Relaxed structures from a DFT study of 2H-WS2 (P63/mmc) with P on 1% of the S sites (3.7×10²⁰ cm⁻³); bulk layered crystal, periodic array of neutral dopants, at the undoped r2SCAN+rVV10 lattice

They can include metastable forms, forms that only their symmetry keeps from distorting, and reference structures, such as a clean host or a free molecule. Many lattices were held, and may come from another functional.

A doped cell (1 P, 99 S and 50 W atoms), relaxed in r2SCAN+rVV10 on the undoped crystal's lattice:
150
Lattice="0 0 12.4942 7.9262 13.7286 0 -7.9262 13.7286 0" pbc="T T T"
S 0 3.661 1.559
S -1.586 6.407 1.559
S 1.586 6.407 1.559
S -3.172 9.153 1.56
S 0 9.152 1.559
S 3.172 9.153 1.56
S -4.757 11.897 1.561
S -1.586 11.898 1.559
S 1.586 11.898 1.559
S 4.757 11.897 1.561
S -6.341 14.643 1.56
S -3.171 14.644 1.559
S 0 14.644 1.559
S 3.171 14.644 1.559
S 6.341 14.643 1.56
S -4.756 17.39 1.559
S -1.585 17.39 1.559
S 1.585 17.39 1.559
S 4.756 17.39 1.559
S -3.17 20.136 1.56
S 0 20.137 1.561
S 3.17 20.136 1.56
S -1.585 22.881 1.561
S 1.585 22.881 1.561
S 0 25.626 1.561
W 0 1.83 3.125
W -1.585 4.576 3.124
W 1.585 4.576 3.124
W -3.171 7.322 3.125
W 0 7.322 3.124
W 3.171 7.322 3.125
W -4.757 10.067 3.127
W -1.586 10.067 3.125
W 1.586 10.067 3.125
W 4.757 10.067 3.127
W -6.342 12.813 3.127
W -3.171 12.813 3.125
W 0 12.813 3.124
W 3.171 12.813 3.125
W 6.342 12.813 3.127
W -4.756 15.559 3.125
W -1.586 15.559 3.124
W 1.586 15.559 3.124
W 4.756 15.559 3.125
W -3.171 18.305 3.125
W 0 18.305 3.125
W 3.171 18.305 3.125
W -1.585 21.052 3.127
W 1.585 21.052 3.127
W 0 23.796 3.128
S 0 3.661 4.69
S -1.585 6.407 4.69
S 1.585 6.407 4.69
S -3.17 9.152 4.691
S 0 9.152 4.69
S 3.17 9.152 4.691
S -4.756 11.898 4.691
S -1.585 11.898 4.69
S 1.585 11.898 4.69
S 4.756 11.898 4.691
S -6.341 14.644 4.691
S -3.171 14.644 4.69
S 0 14.644 4.689
S 3.171 14.644 4.69
S 6.341 14.644 4.691
S -4.756 17.39 4.69
S -1.586 17.39 4.69
S 1.586 17.39 4.69
S 4.756 17.39 4.69
S -3.171 20.135 4.691
S 0 20.135 4.691
S 3.171 20.135 4.691
S -1.583 22.882 4.694
S 1.583 22.882 4.694
S 0 25.625 4.694
S 0 1.827 7.808
S -1.585 4.576 7.805
S 1.585 4.576 7.805
S -3.173 7.324 7.808
S 0 7.322 7.805
S 3.173 7.324 7.808
S -4.76 10.067 7.806
S -1.586 10.068 7.803
S 1.586 10.068 7.803
S 4.76 10.067 7.806
S -6.343 12.81 7.806
S -3.168 12.815 7.801
S 0 12.814 7.8
S 3.168 12.815 7.801
S 6.343 12.81 7.806
S -4.756 15.558 7.803
S -1.585 15.559 7.8
S 1.585 15.559 7.8
S 4.756 15.558 7.803
S -3.169 18.305 7.803
S 0 18.301 7.801
S 3.169 18.305 7.803
S -1.583 21.054 7.806
S 1.583 21.054 7.806
P 0 23.796 7.753
W 0 3.659 9.369
W -1.587 6.407 9.369
W 1.587 6.407 9.369
W -3.169 9.155 9.371
W 0 9.154 9.368
W 3.169 9.155 9.371
W -4.749 11.902 9.367
W -1.583 11.901 9.366
W 1.583 11.901 9.366
W 4.749 11.902 9.367
W -6.338 14.643 9.371
W -3.167 14.644 9.366
W 0 14.644 9.365
W 3.167 14.644 9.366
W 6.338 14.643 9.371
W -4.754 17.389 9.368
W -1.584 17.387 9.366
W 1.584 17.387 9.366
W 4.754 17.389 9.368
W -3.169 20.133 9.371
W 0 20.128 9.367
W 3.169 20.133 9.371
W -1.577 22.886 9.367
W 1.577 22.886 9.367
W 0 25.617 9.367
S 0 1.829 10.933
S -1.586 4.576 10.933
S 1.586 4.576 10.933
S -3.172 7.323 10.933
S 0 7.323 10.933
S 3.172 7.323 10.933
S -4.752 10.076 10.932
S -1.583 10.071 10.933
S 1.583 10.071 10.933
S 4.752 10.076 10.932
S -6.332 12.812 10.932
S -3.167 12.816 10.932
S 0 12.816 10.931
S 3.167 12.816 10.932
S 6.332 12.812 10.932
S -4.752 15.559 10.933
S -1.583 15.558 10.931
S 1.583 15.558 10.931
S 4.752 15.559 10.933
S -3.168 18.302 10.933
S 0 18.3 10.932
S 3.168 18.302 10.933
S -1.58 21.043 10.932
S 1.58 21.043 10.932
S 0 23.796 10.94
